Relaxed structures: InBSb2

Biaxial strain was applied to InBSb2 in the (11-20) plane. Positive strain is tensile. Indices refer to the conventional cell of the ordered crystal (P3m1). The atoms and the rest of the lattice relaxed, so that the only stress is the imposed one.

InBSb2 (P3m1), -1.6% biaxial strain in the (11-20) plane, relaxed in PBEsol (VASP):
{"group": "Cm", "cell": {"a": 6.896, "b": 4.129, "c": 7.028, "beta": 90.0}, "sites": [["B", "2a", 0.0002, 0, 0.5003], ["In", "2a", 0.1645, 0.5, 0.0166], ["Sb", "2a", 0.0051, 0, 0.823], ["Sb", "2a", 0.1635, 0.5, 0.4102]]}

InBSb2 (P3m1), -0.8% biaxial strain in the (11-20) plane, relaxed in PBEsol (VASP):
{"group": "Cm", "cell": {"a": 6.952, "b": 4.087, "c": 7.085, "beta": 90.0}, "sites": [["B", "2a", 0.0006, 0, 0.5012], ["In", "2a", 0.165, 0.5, 0.0169], ["Sb", "2a", 0.002, 0, 0.8224], ["Sb", "2a", 0.1658, 0.5, 0.4095]]}

InBSb2 (P3m1), +0.8% biaxial strain in the (11-20) plane, relaxed in PBEsol (VASP):
{"group": "Cm", "cell": {"a": 7.064, "b": 4.01, "c": 7.199, "beta": 90.0}, "sites": [["B", "2a", 0.0007, 0, 0.4975], ["In", "2a", 0.3315, 0, 0.9822], ["Sb", "2a", 0.0014, 0, 0.1795], ["Sb", "2a", 0.3331, 0, 0.5908]]}

InBSb2 (P3m1), +1.6% biaxial strain in the (11-20) plane, relaxed in PBEsol (VASP):
{"group": "Cm", "cell": {"a": 7.12, "b": 3.978, "c": 7.257, "beta": 90.0}, "sites": [["B", "2a", 0.0013, 0, 0.497], ["In", "2a", 0.3297, 0, 0.9818], ["Sb", "2a", 0.0026, 0, 0.1805], ["Sb", "2a", 0.3331, 0, 0.5907]]}

InBSb2 (P3m1), +1.6% biaxial strain in the (11-20) plane, other dimensions held, relaxed in PBEsol (VASP):
{"group": "Cm", "cell": {"a": 7.12, "b": 4.046, "c": 7.257, "beta": 90.0}, "sites": [["B", "2a", 0.0003, 0, 0.4965], ["In", "2a", 0.3319, 0, 0.9835], ["Sb", "2a", 0.0015, 0, 0.1791], ["Sb", "2a", 0.3329, 0, 0.5909]]}
